Trigonal PbMnPAs from first principles

PbMnPAs was built from PbRuPAs (P3m1; itself made from InP by substitution) by replacing Ru by Mn.

PBEsol: plane-wave DFT (GPAW), gave the structure
MACE-MPA-0: machine-learned potential, relaxed for itself
LDA: plane-wave DFT (VASP), relaxed for itself

Computing times, on virtual CPUs of a shared server
Method | k-points | One run
PBEsol (GPAW) | 12×12×5 | 61 s on 2 CPUs
LDA (VASP) | 12×12×5 | not given
revTPSS (VASP) | 12×12×5 | not given
MACE-MPA-0 | n/a | under 1 s on 1 CPU
One run is the wall time to compute the 4-atom cell from scratch, at fixed geometry with those k-points, plus any analysis of its bands, orbitals and charges, which differs between methods.

A machine-learned potential finds that this structure, once disturbed, distorts and gains at least 195 meV per atom. The density of states is a broadened average over interpolated bands, and can be 20% or more from the value at the Fermi level itself. The properties listed below are for a state with no moment on Mn. The formation energy's elemental references include antiferromagnetic fcc Mn and orthorhombic P. The Fermi velocity is from interpolated bands, which at times puts it 10 to 20% too low.

The crystal is trigonal (P3m1). Its primitive cell in POSCAR format:
PbMnPAs
1.0
3.4838 0 0
-1.7419 3.0171 0
0 0 7.6916
P As Mn Pb
1 1 1 1
Direct
0 0 0.9983
0.6667 0.3333 0.2235
0.6667 0.3333 0.91
0 0 0.6183

At 0 K, MACE-MPA-0 finds almost no stiffness against one strain. In PBEsol it is unstable against its elements.

Property | PBEsol | MACE-MPA-0 | LDA
Formation energy (eV/atom) | 0.165 | 0.111 | 0.164
Volume per atom (Å³) | 20.21 | 20.29 | 19.59
Density of states at E_F (states/eV per atom) | 0.72 | n/a | 0.75
Mean Fermi velocity (10⁵ m/s) | 3.8 | n/a | 3.8

It has no band gap in PBEsol. Local-orbital PBE in the program CP2K disagrees on the volume per atom, giving 22.13 Å³.